Computed properties of Cu2Zn3HgB2Se8 (C2)

Cu2Zn3HgB2Se8 was derived from CuHg2BSe4 (I-4) by replacing 75% of the Hg by Zn in an ordered pattern.

VASP relaxed the cell in r2SCAN, with PBE PAW potentials (B, Cu, Zn, Se, Hg), a 520 eV cutoff, Gaussian smearing of 0.02 eV. That geometry also served for G0W0@r2SCAN (VASP).

Computing times, on virtual CPUs of a shared Intel Xeon server
Method | k-points | One run
r2SCAN (VASP) | 4×4×4 | not given
r2SCAN (GPAW) | 4×4×4 | 16 min on 8 CPUs
M05 (VASP) | 3×3×2 | not given
HSE06 (VASP) | 3×3×2 | not given
G0W0@r2SCAN (VASP) | 2×2×2 | not given
evGW0@r2SCAN (VASP) | 2×2×1 | not given
One run is the wall time to compute the 16-atom cell from scratch, at fixed geometry with those k-points, plus any analysis of its bands, orbitals and charges, which differs between methods.

The G0W0@r2SCAN gap is rough, as its basis and k-mesh aren't fully converged. Spin-orbit coupling is left out of the properties listed below, though the crystal holds Hg.

{"space_group": "C2 (No. 5)", "abc_angstrom": [7.842, 10.594, 7.843], "angles": [90, 90, 90], "sites": [["B", "2a", 0, 0.4954, 0], ["B", "2b", 0, 0.0041, 0.5], ["Cu", "4c", 0.2568, 0.2499, 0.2563], ["Se", "4c", 0.4969, 0.1132, 0.2178], ["Se", "4c", 0.0049, 0.1253, 0.2944], ["Se", "4c", 0.2078, 0.3745, 0.0051], ["Se", "4c", 0.2844, 0.3868, 0.4969], ["Zn", "4c", 0.2462, 0.7501, 0.2536], ["Hg", "2a", 0, 0.0022, 0], ["Zn", "2b", 0, 0.4986, 0.5]]}

Band gap (eV): r2SCAN gives 0.86, G0W0@r2SCAN gives 1.29
Formation energy (eV/atom): r2SCAN gives −0.417
Volume per atom (Å³): r2SCAN gives 20.36
Harmonic-mean electron mass (m_e): r2SCAN gives 0.127

In r2SCAN the gap is direct in this ordered cell; the valence edge is mainly Se p and Cu d; the conduction edge is mainly Hg s and Se s. The self-consistent evGW0@r2SCAN in the program VASP gives a band gap of 1.36 eV. M05 typically makes a semiconductor's gap 0.8 eV too wide. The hybrid M05 in the program VASP disagrees on the band gap, giving 2.73 eV. Local-orbital WC in the program GPAW disagrees on the band gap, giving 0.52 eV.

At 0 K, the machine-learned potential MACE-MPA-0 finds no imaginary vibration in a supercell of 64 atoms.